Relaxed structures: Ag2AsO3F

A uniaxial stress strained Ag2AsO3F along [100]. Positive strain is tensile. Indices refer to the conventional cell of the ordered crystal (C2/c). The atoms and the rest of the lattice relaxed, so that the only stress is the imposed one.

Ag2AsO3F (C2/c), -1.5% uniaxial strain along [100], relaxed in PBEsol:
{"group": "C2/c", "cell": {"a": 9.62, "b": 5.404, "c": 15.194, "beta": 95.8}, "sites": [["Ag", "4a", 0, 0, 0], ["Ag", "4e", 0, 0.0592, 0.75], ["Ag", "8f", 0.1136, 0.4242, 0.3191], ["As", "8f", 0.199, 0.4365, 0.1205], ["F", "8f", 0.1568, 0.4221, 0.5176], ["O", "8f", 0.0702, 0.2239, 0.1235], ["O", "8f", 0.1387, 0.1765, 0.8851], ["O", "8f", 0.1922, 0.3307, 0.6942]]}

Ag2AsO3F (C2/c), -3% uniaxial strain along [100], relaxed in PBEsol:
{"group": "C2/c", "cell": {"a": 9.474, "b": 5.465, "c": 15.28, "beta": 95.88}, "sites": [["Ag", "4a", 0, 0, 0], ["Ag", "4e", 0, 0.0546, 0.75], ["Ag", "8f", 0.1158, 0.424, 0.3184], ["As", "8f", 0.1992, 0.4331, 0.1203], ["F", "8f", 0.1591, 0.426, 0.518], ["O", "8f", 0.0683, 0.2228, 0.1224], ["O", "8f", 0.136, 0.1801, 0.8838], ["O", "8f", 0.1912, 0.3378, 0.6939]]}

Ag2AsO3F (C2/c), -4.5% uniaxial strain along [100], relaxed in PBEsol:
{"group": "C2/c", "cell": {"a": 9.328, "b": 5.521, "c": 15.377, "beta": 95.93}, "sites": [["Ag", "4a", 0, 0, 0], ["Ag", "4e", 0, 0.0498, 0.25], ["Ag", "8f", 0.1183, 0.4233, 0.8178], ["As", "8f", 0.1992, 0.4297, 0.6201], ["F", "8f", 0.1615, 0.4301, 0.0185], ["O", "8f", 0.0661, 0.2215, 0.6212], ["O", "8f", 0.1334, 0.1838, 0.3823], ["O", "8f", 0.1897, 0.3444, 0.1935]]}

Ag2AsO3F (C2/c), -4.5% uniaxial strain along [100], other dimensions held, relaxed in PBEsol:
{"group": "C2/c", "cell": {"a": 9.327, "b": 5.353, "c": 15.055, "beta": 95.35}, "sites": [["Ag", "4a", 0, 0, 0], ["Ag", "4e", 0, 0.031, 0.75], ["Ag", "8f", 0.1166, 0.4462, 0.3179], ["As", "8f", 0.1977, 0.4492, 0.1174], ["F", "8f", 0.1538, 0.424, 0.5113], ["O", "8f", 0.0698, 0.2292, 0.1243], ["O", "8f", 0.1344, 0.1627, 0.8872], ["O", "8f", 0.1868, 0.3091, 0.6884]]}
